Relaxed structures: Hg3ZnSe4

In Hg3ZnSe4, a fraction x of the Hg atoms was replaced by Cd. Every composition used one cell of 8 atoms with 3 of these sites, and the atoms and the lattice relaxed.

Hg3ZnSe4 (I-42m), relaxed in sX-LDA (VASP):
{"group": "I-42m", "cell": {"a": 6.001, "c": 11.974}, "sites": [["Hg", "2a", 0, 0, 0], ["Hg", "4d", 0, 0.5, 0.25], ["Se", "8i", 0.2361, 0.2361, 0.6188], ["Zn", "2b", 0, 0, 0.5]]}

Hg3ZnSe4 (I-42m), relaxed in vdW-DF-cx (SIESTA):
{"group": "I-42m", "cell": {"a": 6.013, "c": 12.025}, "sites": [["Hg", "2a", 0, 0, 0], ["Hg", "4d", 0, 0.5, 0.25], ["Se", "8i", 0.2357, 0.2357, 0.6186], ["Zn", "2b", 0, 0, 0.5]]}

Cd2HgZnSe4 (I-4), relaxed in r2SCAN (our DFT code):
{"group": "I-4", "cell": {"a": 6.028, "c": 12.034}, "sites": [["Cd", "2a", 0, 0, 0], ["Cd", "2d", 0, 0.5, 0.75], ["Hg", "2c", 0, 0.5, 0.25], ["Se", "8g", 0.2343, 0.2378, 0.6181], ["Zn", "2b", 0, 0, 0.5]]}

Cd2HgZnSe4 (I-4), relaxed in PBEsol (our DFT code):
{"group": "I-4", "cell": {"a": 5.981, "c": 11.945}, "sites": [["Cd", "2a", 0, 0, 0], ["Cd", "2d", 0, 0.5, 0.75], ["Hg", "2c", 0, 0.5, 0.25], ["Se", "8g", 0.2349, 0.2381, 0.6183], ["Zn", "2b", 0, 0, 0.5]]}

Cd2HgZnSe4 (I-4), relaxed in LDA (VASP):
{"group": "I-4", "cell": {"a": 5.928, "c": 11.841}, "sites": [["Cd", "2a", 0, 0, 0], ["Cd", "2d", 0, 0.5, 0.75], ["Hg", "2c", 0, 0.5, 0.25], ["Se", "8g", 0.2344, 0.2382, 0.618], ["Zn", "2b", 0, 0, 0.5]]}

Cd2HgZnSe4 (I-4), relaxed in sX-LDA (VASP):
{"group": "I-4", "cell": {"a": 5.969, "c": 11.951}, "sites": [["Cd", "2a", 0, 0, 0], ["Cd", "2d", 0, 0.5, 0.75], ["Hg", "2c", 0, 0.5, 0.25], ["Se", "8g", 0.2359, 0.2394, 0.6188], ["Zn", "2b", 0, 0, 0.5]]}

Cd2HgZnSe4 (I-4), relaxed in HSE06 (VASP):
{"group": "I-4", "cell": {"a": 6.043, "c": 12.074}, "sites": [["Cd", "2a", 0, 0, 0], ["Cd", "2d", 0, 0.5, 0.75], ["Hg", "2c", 0, 0.5, 0.25], ["Se", "8g", 0.2359, 0.2381, 0.6187], ["Zn", "2b", 0, 0, 0.5]]}

Cd3ZnSe4 (I-42m), relaxed in LDA (VASP):
{"group": "I-42m", "cell": {"a": 5.916, "c": 11.809}, "sites": [["Cd", "2a", 0, 0, 0], ["Cd", "4d", 0, 0.5, 0.25], ["Se", "8i", 0.2363, 0.2363, 0.619], ["Zn", "2b", 0, 0, 0.5]]}

Cd3ZnSe4 (I-42m), relaxed in sX-LDA (VASP):
{"group": "I-42m", "cell": {"a": 5.956, "c": 11.92}, "sites": [["Cd", "2a", 0, 0, 0], ["Cd", "4d", 0, 0.5, 0.25], ["Se", "8i", 0.2376, 0.2376, 0.6196], ["Zn", "2b", 0, 0, 0.5]]}
